Relaxed structures: FePtNi2

A uniaxial stress strained FePtNi2 along [100]. Positive strain is tensile. The atoms and the rest of the lattice relaxed, so that the only stress is the imposed one.

FePtNi2 (Pmm2), spin-polarized, relaxed in PBEsol (VASP):
{"group": "Pmm2", "cell": {"a": 3.682, "b": 3.687, "c": 10.59}, "sites": [["Fe", "1a", 0, 0, 0.3264], ["Fe", "1a", 0, 0, 0.684], ["Fe", "1a", 0, 0, 0.9896], ["Ni", "1b", 0, 0.5, 0.8365], ["Ni", "1c", 0.5, 0, 0.1584], ["Ni", "1c", 0.5, 0, 0.8366], ["Ni", "1d", 0.5, 0.5, 0.3281], ["Ni", "1d", 0.5, 0.5, 0.6808], ["Ni", "1d", 0.5, 0.5, 0.9912], ["Pt", "1b", 0, 0.5, 0.1586], ["Pt", "1b", 0, 0.5, 0.5047], ["Pt", "1c", 0.5, 0, 0.5051]]}

FePtNi2 (Pmm2), -0.75% uniaxial strain along [100], spin-polarized, relaxed in PBEsol (VASP):
{"group": "Pmm2", "cell": {"a": 3.654, "b": 3.695, "c": 10.625}, "sites": [["Fe", "1a", 0, 0, 0.3263], ["Fe", "1a", 0, 0, 0.6838], ["Fe", "1a", 0, 0, 0.9899], ["Ni", "1b", 0, 0.5, 0.8364], ["Ni", "1c", 0.5, 0, 0.1584], ["Ni", "1c", 0.5, 0, 0.8366], ["Ni", "1d", 0.5, 0.5, 0.3283], ["Ni", "1d", 0.5, 0.5, 0.6806], ["Ni", "1d", 0.5, 0.5, 0.9911], ["Pt", "1b", 0, 0.5, 0.1588], ["Pt", "1b", 0, 0.5, 0.5046], ["Pt", "1c", 0.5, 0, 0.5051]]}

FePtNi2 (Pmm2), +0.75% uniaxial strain along [100], spin-polarized, relaxed in PBEsol (VASP):
{"group": "Pmm2", "cell": {"a": 3.679, "b": 3.709, "c": 10.556}, "sites": [["Fe", "1a", 0, 0, 0.0107], ["Fe", "1a", 0, 0, 0.3159], ["Fe", "1a", 0, 0, 0.6734], ["Ni", "1b", 0, 0.5, 0.1634], ["Ni", "1b", 0, 0.5, 0.8417], ["Ni", "1c", 0.5, 0, 0.1635], ["Ni", "1d", 0.5, 0.5, 0.0088], ["Ni", "1d", 0.5, 0.5, 0.3191], ["Ni", "1d", 0.5, 0.5, 0.6721], ["Pt", "1b", 0, 0.5, 0.4948], ["Pt", "1c", 0.5, 0, 0.4952], ["Pt", "1c", 0.5, 0, 0.8415]]}

FePtNi2 (Pmm2), +1.5% uniaxial strain along [100], spin-polarized, relaxed in PBEsol (VASP):
{"group": "Pmm2", "cell": {"a": 3.671, "b": 3.737, "c": 10.523}, "sites": [["Fe", "1a", 0, 0, 0.0109], ["Fe", "1a", 0, 0, 0.3158], ["Fe", "1a", 0, 0, 0.6733], ["Ni", "1b", 0, 0.5, 0.1633], ["Ni", "1b", 0, 0.5, 0.8416], ["Ni", "1c", 0.5, 0, 0.1634], ["Ni", "1d", 0.5, 0.5, 0.0086], ["Ni", "1d", 0.5, 0.5, 0.319], ["Ni", "1d", 0.5, 0.5, 0.6724], ["Pt", "1b", 0, 0.5, 0.4949], ["Pt", "1c", 0.5, 0, 0.4951], ["Pt", "1c", 0.5, 0, 0.8416]]}

FePtNi2 (Pmm2), +1.5% uniaxial strain along [100], other dimensions held, spin-polarized, relaxed in PBEsol (VASP):
{"group": "Pmm2", "cell": {"a": 3.687, "b": 3.737, "c": 10.59}, "sites": [["Fe", "1a", 0, 0, 0.0106], ["Fe", "1a", 0, 0, 0.3162], ["Fe", "1a", 0, 0, 0.6732], ["Ni", "1b", 0, 0.5, 0.1634], ["Ni", "1b", 0, 0.5, 0.8415], ["Ni", "1c", 0.5, 0, 0.1635], ["Ni", "1d", 0.5, 0.5, 0.0085], ["Ni", "1d", 0.5, 0.5, 0.3193], ["Ni", "1d", 0.5, 0.5, 0.6721], ["Pt", "1b", 0, 0.5, 0.495], ["Pt", "1c", 0.5, 0, 0.4953], ["Pt", "1c", 0.5, 0, 0.8414]]}
